Hexagonal RbNaLi2Se4 from first principles

This crystal was modelled from KLiS2 (P63/mmc; itself made from LiO by substitution) by replacing S by Se, then replacing K by Na, then making a 1 + 1 superlattice of Na and Rb (0001) planes (on the ordered crystal's own axes).

How was it computed?
Structure relaxed by PBEsol in the program VASP. Also run on that structure: G0W0@PBE (VASP). Relaxed separately: the machine-learned potential PET-OMAD-S+D3(BJ).

Computing times, on virtual CPUs of a shared server
Method | k-points | One run
PBEsol (VASP) | 6×6×3 | not given
r2SCAN (GPAW) | 6×6×3 | 1.8 min on 2 CPUs
HSE06@PBE (GPAW) | 4×4×1 | 35 s on 2 CPUs
G0W0@PBE (VASP) | 3×3×1 | not given
PET-OMAD-S+D3(BJ) | n/a | under 1 s on 1 CPU
One run is the wall time to compute the 8-atom cell from scratch, at fixed geometry with those k-points, plus any analysis of its bands, orbitals and charges, which differs between methods.

A machine-learned potential finds that this structure, once disturbed, distorts and gains at least 146 meV per atom. The G0W0@PBE gap is rough, as its k-mesh is coarse.

Where are the atoms?
The crystal is hexagonal (P-6m2). Its primitive cell in POSCAR format:
RbNaLi2Se4
1.0
4.8299 0 0
-2.415 4.1829 0
0 0 9.9138
Li Se Rb Na
2 4 1 1
Direct
0 0 0.9985
0 0 0.5015
0.3333 0.6667 0.6259
0.6667 0.3333 0.1219
0.6667 0.3333 0.3781
0.3333 0.6667 0.8741
0.3333 0.6667 0.25
0.6667 0.3333 0.75

What does the calculation predict?
Property | Method and value
Band gap (eV) | PBEsol gives 0.60, G0W0@PBE gives 1.66
Formation energy (eV/atom) | PBEsol gives −0.720, PET-OMAD-S+D3(BJ) gives −0.742
Volume per atom (Å³) | PBEsol gives 25.04, PET-OMAD-S+D3(BJ) gives 23.40
Harmonic-mean electron mass (m_e) | PBEsol gives 0.543
Harmonic-mean hole mass (m_e) | PBEsol gives 0.83

In PBEsol the gap is indirect; the valence edge is mainly Se p; the conduction edge is mainly Se p and Se s.

What is known of its stability?
At 0 K, PET-OMAD-S+D3(BJ) finds it unstable, with imaginary vibration at the zone centre (down to 28i cm⁻¹).